Relaxed structures: CuSe2

The amount of S in CuSe2 was varied, by putting it in place of one Se atom in cells of 24 and 12 atoms. In each cell the atoms and the lattice relaxed.

S substituting for Se in CuSe2 (Pa-3), 6.25% S, relaxed in PBEsol (VASP):
{"group": "R3", "cell": {"a": 8.526, "c": 20.872}, "sites": [["Cu", "3a", 0, 0, 0.0003], ["Cu", "3a", 0, 0, 0.5006], ["Cu", "9b", 0.0117, 0.5059, 0.4992], ["Cu", "9b", 0.1665, 0.8331, 0.3336], ["S", "3a", 0, 0, 0.8035], ["Se", "3a", 0, 0, 0.1928], ["Se", "3a", 0, 0, 0.3056], ["Se", "3a", 0, 0, 0.697], ["Se", "9b", 0.0161, 0.7578, 0.065], ["Se", "9b", 0.0162, 0.757, 0.5645], ["Se", "9b", 0.0911, 0.4093, 0.1023], ["Se", "9b", 0.0914, 0.4091, 0.6021]]}

S substituting for Se in CuSe2 (Pa-3), 12.5% S, relaxed in PBEsol (VASP):
{"group": "R3", "cell": {"a": 8.5, "c": 10.41}, "sites": [["Cu", "3a", 0, 0, 0.9983], ["Cu", "9b", 0.0117, 0.5056, 0.0013], ["S", "3a", 0, 0, 0.3946], ["Se", "3a", 0, 0, 0.6071], ["Se", "9b", 0.0163, 0.2594, 0.87], ["Se", "9b", 0.0912, 0.6814, 0.7954]]}
